Relaxed structures: BaF2

In BaF2, a fraction x of the Ba atoms was replaced by Sr. Every composition used one cell of 12 atoms with 4 of these sites, and the atoms and the lattice relaxed.

Ba3SrF8 (Pm-3m), relaxed in LDA (SIESTA):
{"group": "Pm-3m", "cell": {"a": 5.961}, "sites": [["Ba", "3c", 0, 0.5, 0.5], ["F", "8g", 0.2423, 0.2423, 0.2423], ["Sr", "1a", 0, 0, 0]]}

BaSrF4 (P4/mmm), relaxed in PBE+D3 (GPAW):
{"group": "P4/mmm", "cell": {"a": 4.246, "c": 6.062}, "sites": [["Ba", "1d", 0.5, 0.5, 0.5], ["F", "4i", 0, 0.5, 0.2355], ["Sr", "1a", 0, 0, 0]]}

BaSrF4 (P4/mmm), relaxed in SCAN (VASP):
{"group": "P4/mmm", "cell": {"a": 4.212, "c": 6.022}, "sites": [["Ba", "1d", 0.5, 0.5, 0.5], ["F", "4i", 0, 0.5, 0.2353], ["Sr", "1a", 0, 0, 0]]}

BaSrF4 (P4/mmm), relaxed in LDA (SIESTA):
{"group": "P4/mmm", "cell": {"a": 4.135, "c": 5.911}, "sites": [["Ba", "1d", 0.5, 0.5, 0.5], ["F", "4i", 0, 0.5, 0.2348], ["Sr", "1a", 0, 0, 0]]}

BaSr3F8 (Pm-3m), relaxed in LDA (SIESTA):
{"group": "Pm-3m", "cell": {"a": 5.775}, "sites": [["Ba", "1b", 0.5, 0.5, 0.5], ["F", "8g", 0.2425, 0.2425, 0.2425], ["Sr", "3d", 0, 0, 0.5]]}
